Relaxed structures: ZrNbC2

In ZrNbC2, every Zr atom was replaced by Ti, V or Hf. Each began in the structure of ZrNbC2, and the atoms and the lattice relaxed within its symmetry.

VNbC2 (P4/mmm), held on the lattice of ZrNbC2, relaxed in PBE (VASP):
{"group": "P4/mmm", "cell": {"a": 3.252, "c": 4.571}, "sites": [["C", "1b", 0, 0, 0.5], ["C", "1c", 0.5, 0.5, 0], ["Nb", "1a", 0, 0, 0], ["V", "1d", 0.5, 0.5, 0.5]]}
